Relaxed structures: RuNiSi4

Films of RuNiSi4 with (100) faces were cut to different thicknesses. Each has the bulk's composition, and bare surfaces. Indices refer to the conventional cell of the ordered crystal (C2/m). The in-plane lattice was held at the bulk's, and all atoms relaxed.

RuNiSi4 (C2/m), relaxed in PBEsol (Quantum ESPRESSO):
{"group": "C2/m", "cell": {"a": 12.426, "b": 3.803, "c": 6.944, "beta": 95.12}, "sites": [["Ni", "4i", 0.1328, 0.5, 0.9035], ["Ru", "4i", 0.1062, 0, 0.4], ["Si", "4i", 0.0554, 0.5, 0.1913], ["Si", "4i", 0.0793, 0, 0.7352], ["Si", "4i", 0.1837, 0, 0.084], ["Si", "4i", 0.1937, 0.5, 0.5829]]}

The (100) surface of RuNiSi4 (C2/m), 6.2 Å film, relaxed in PBEsol (Quantum ESPRESSO):
12
Lattice="3.8039 0 0 0 6.9434 0 0 0 17.8239" pbc="T T F"
Si 1.902 1.294 6.658
Si 0 4.971 6.698
Ru 0 2.606 7.243
Ni 1.902 6.064 7.411
Si 0 0.269 8.096
Si 1.902 3.833 8.198
Si 0 2.558 9.626
Si 1.902 6.123 9.728
Ni 0 0.327 10.413
Ru 1.902 3.786 10.581
Si 1.902 1.421 11.126
Si 0 5.097 11.166

The (100) surface of RuNiSi4 (C2/m), 12.4 Å film, relaxed in PBEsol (Quantum ESPRESSO):
24
Lattice="3.8039 0 0 0 6.9434 0 0 0 24.0164" pbc="T T F"
Si 1.902 1.311 6.632
Si 0 4.963 6.657
Ru 0 2.621 7.248
Ni 1.902 6.065 7.391
Si 0 0.275 8.042
Si 1.902 3.844 8.203
Si 0 2.571 9.613
Si 1.902 6.024 9.673
Ni 0 0.272 10.345
Ru 1.902 3.76 10.712
Si 1.902 1.386 10.997
Si 0 5.159 11.335
Si 0 0.681 12.682
Si 1.902 4.454 13.019
Ru 1.902 2.08 13.304
Ni 0 5.568 13.672
Si 1.902 6.76 14.343
Si 0 3.269 14.404
Si 1.902 1.996 15.813
Si 0 5.565 15.974
Ni 1.902 6.719 16.625
Ru 0 3.219 16.768
Si 0 0.877 17.359
Si 1.902 4.529 17.384

The (100) surface of RuNiSi4 (C2/m), 18.6 Å film, relaxed in PBEsol (Quantum ESPRESSO):
36
Lattice="3.8039 0 0 0 6.9434 0 0 0 30.2089" pbc="T T F"
Si 1.902 1.301 6.631
Si 0 4.955 6.656
Ru 0 2.61 7.251
Ni 1.902 6.055 7.389
Si 0 0.263 8.055
Si 1.902 3.834 8.202
Si 0 2.566 9.613
Si 1.902 6.023 9.666
Ni 0 0.268 10.364
Ru 1.902 3.754 10.712
Si 1.902 1.387 11.007
Si 0 5.145 11.322
Si 0 0.708 12.68
Si 1.902 4.476 13
Ru 1.902 2.115 13.318
Ni 0 5.577 13.672
Si 1.902 6.781 14.27
Si 0 3.281 14.41
Si 1.902 2.007 15.799
Si 0 5.45 15.939
Ni 1.902 6.654 16.537
Ru 0 3.173 16.891
Si 0 0.812 17.209
Si 1.902 4.58 17.528
Si 1.902 0.143 18.887
Si 0 3.901 19.202
Ru 0 1.534 19.497
Ni 1.902 5.02 19.845
Si 0 6.208 20.542
Si 1.902 2.722 20.596
Si 0 1.454 22.006
Si 1.902 5.025 22.154
Ni 0 6.176 22.82
Ru 1.902 2.678 22.958
Si 1.902 0.333 23.553
Si 0 3.987 23.578
